Relaxed structures: K2PtF4

In K2PtF4, every Pt atom was replaced by Ni, Pd, Sn or Pb. Each began in the structure of K2PtF4, and the atoms and the lattice relaxed within its symmetry.

K2PdF4 (I4/mmm), relaxed in PBEsol (VASP):
{"group": "I4/mmm", "cell": {"a": 4.302, "c": 12.779}, "sites": [["F", "4c", 0, 0.5, 0], ["F", "4e", 0, 0, 0.1616], ["K", "4e", 0, 0, 0.3612], ["Pd", "2a", 0, 0, 0]]}

K2PdF4 (I4/mmm), held on the lattice of K2PtF4, relaxed in PBEsol (VASP):
{"group": "I4/mmm", "cell": {"a": 4.477, "c": 12.465}, "sites": [["F", "4c", 0, 0.5, 0], ["F", "4e", 0, 0, 0.1617], ["K", "4e", 0, 0, 0.3648], ["Pd", "2a", 0, 0, 0]]}
